Co3HfC (Pm-3m)

This crystal was derived from Fe3AlC (Pm-3m) by replacing Fe by Co, then replacing Al by Hf.

Method
VASP relaxed the cell in PBEsol, with PBE PAW potentials (C, Co, Hf_pv), a 520 eV cutoff, Gaussian smearing of 0.1 eV. That geometry also served for all-electron LDA (FLEUR). A copy was also relaxed with the machine-learned potential PET-OMat-S and r2SCAN (GPAW).

Computing times, on virtual CPUs of a shared server
Method | k-points | One run
PBEsol (VASP) | 11×11×11 | not given
LDA (FLEUR) | 11×11×11 | 6.2 min on 4 CPUs
r2SCAN (GPAW) | 11×11×11 | not given
PET-OMat-S | n/a | under 1 s on 1 CPU
One run is the wall time to compute the 5-atom cell from scratch, at fixed geometry with those k-points, plus any analysis of its bands, orbitals and charges, which differs between methods.

The density of states is a broadened average over interpolated bands, and can be 20% or more from the value at the Fermi level itself. The formation energy's elemental references include diamond-cubic C. The spins were started parallel, and another order may lie lower.

Structure
Cubic, Pm-3m (No. 221), with a = 3.783 Å
C 1b (1/2, 1/2, 1/2)
Hf 1a (0, 0, 0)
Co 3c (0, 1/2, 1/2)

Properties
Property | Method and value
Formation energy (eV/atom) | PBEsol gives −0.318, PET-OMat-S gives −0.264
Spin moment per atom (μB) | PBEsol gives 0.15, r2SCAN gives 0.66, LDA gives 0.12
Volume per atom (Å³) | PBEsol gives 10.83, PET-OMat-S gives 11.23
Bulk modulus (GPa) | PET-OMat-S gives 223
Density of states at E_F (states/eV per atom) | PBEsol gives 0.88, r2SCAN gives 0.32, LDA gives 0.97
Highest phonon at Γ (cm⁻¹) | PBEsol gives 634, PET-OMat-S gives 556

It has no band gap in PBEsol, and the states at the Fermi level are mainly Co d.

Stability
At 0 K, PBEsol finds no imaginary vibration at the zone centre.